Computed properties of Cs2AgPbBr3Cl3 (Fmm2)

This crystal was built from Cs2AgPbCl6 (I4/m) by replacing 50% of the Cl by Br in an ordered pattern.

How was it computed?
Structure relaxed by PBEsol in a DFT program. Relaxed separately: the hybrid HSE06, the machine-learned potential SevenNet-0 and r2SCAN.

Computing times, on virtual CPUs of a shared AMD EPYC server
Method | k-points | One run
PBEsol | 6×6×6 | 96 s on 1 CPU
r2SCAN | 6×6×6 | 84 s on 1 CPU
HSE06 | 6×6×6 | 94 s on 8 CPUs
SevenNet-0 | n/a | under 1 s on 1 CPU
One run is the wall time to compute the 10-atom cell from scratch, at fixed geometry with those k-points, plus any analysis of its bands, orbitals and charges, which differs between methods.

The formation energy's elemental references include the Br2 molecule. HSE06 tends to make a metal's bands too wide and its moments too large, so a GGA is often nearer to measurement. The density of states is a broadened average over interpolated bands, and can be 20% or more from the value at the Fermi level itself.

Where are the atoms?
data_Cs2AgPbBr3Cl3
_symmetry_space_group_name_H-M 'Fmm2'
_symmetry_Int_Tables_number 42
_cell_length_a 10.618
_cell_length_b 11.106
_cell_length_c 10.879
_cell_angle_alpha 90
_cell_angle_beta 90
_cell_angle_gamma 90
loop_
_atom_site_label
_atom_site_fract_x
_atom_site_fract_y
_atom_site_fract_z
Cl1 0.2569 0 0.4998
Br1 0 0.2431 0.0013
Br2 0 0 0.2421
Cl2 0 0 0.7554
Ag1 0 0 0.9931
Cs1 0.25 0.25 0.2517
Pb1 0 0 0.504

What does the calculation predict?
Method | Formation energy (eV/atom) | Volume per atom (Å³) | Density of states within 0.4 eV of E_F (states/eV per atom)
PBEsol | −1.302 | 32.07 | 0.16
HSE06 | −1.312 | 33.78 | 0.13
SevenNet-0 | −1.317 | 35.30 | n/a
r2SCAN | −1.483 | 33.31 | 0.16

It has no band gap in PBEsol. It has none in HSE06 either.

What is known of its stability?
At 0 K, PBEsol finds a vibration that is very soft or unstable.